Crystal record: Cu2Sc2SO3 (Cm)

Cu2Sc2SO3 was derived from CuInO2 (R-3m) by replacing 25% of the O by S in an ordered pattern, then replacing In by Sc.

r2SCAN: meta-GGA DFT (our DFT code), gave the structure
G0W0@HSE06: many-body GW (VASP), at the r2SCAN geometry
PBEsol: plane-wave DFT (our DFT code), relaxed for itself

Computing times, on virtual CPUs of a shared AMD EPYC server
Method | k-points | One run
r2SCAN (our DFT code) | 11×6×11 | 3.9 min on 1 CPU
PBEsol (our DFT code) | 11×6×11 | 2.4 min on 1 CPU
r2SCAN (our DFT code, second run) | 11×6×11 | 2.2 min on 1 CPU
HSE06 (VASP) | 5×3×5 | not given
G0W0@HSE06 (VASP) | 4×2×4 | not given
evGW0@PBEsol (VASP) | 4×2×4 | not given
One run is the wall time to compute the 8-atom cell from scratch, at fixed geometry with those k-points, plus any analysis of its bands, orbitals and charges, which differs between methods. Semilocal runs correct the energies, forces and stresses of HSE06 (VASP) for a coarse k-mesh, and a single run's time leaves them out.

The G0W0@HSE06 k-mesh misses a band edge, which was reached by a step of 0.11 eV along the r2SCAN bands. The formation energy's elemental references include the S8 molecule.

Property | r2SCAN | G0W0@HSE06 | PBEsol
Band gap (eV) | 1.50 | 2.74 | 1.23
Formation energy (eV/atom) | −2.245 | n/a | −2.075
Volume per atom (Å³) | 13.56 | n/a | 13.17
Bulk modulus (GPa) | n/a | n/a | 102
Harmonic-mean electron mass (m_e) | n/a | n/a | 0.883
Harmonic-mean hole mass (m_e) | 0.95 | n/a | 0.89

In r2SCAN the gap is indirect. The self-consistent evGW0@PBEsol in the program VASP gives a band gap of 2.51 eV. GAM in the program VASP has no result, as it relaxes the parent to another structure. The hybrid HSE06 in our DFT code has no result, as it relaxes the parent to another structure.

At 0 K, r2SCAN finds no imaginary vibration at the zone centre.

The crystal is monoclinic (Cm). Its primitive cell in extended XYZ format, in Å:
8
Lattice="-3.3366 0 0 0 -5.6743 0.6137 -1.6683 0.329 5.6936" pbc="T T T"
S -3.337 -0.733 1.428
O -1.668 -3.246 2.309
O -3.337 -2.203 4.297
O -1.668 -4.997 4.293
Cu -1.668 -4.671 6.127
Cu -1.668 -2.887 0.471
Sc -1.668 -1.367 3.32
Sc -3.337 -4.115 3.291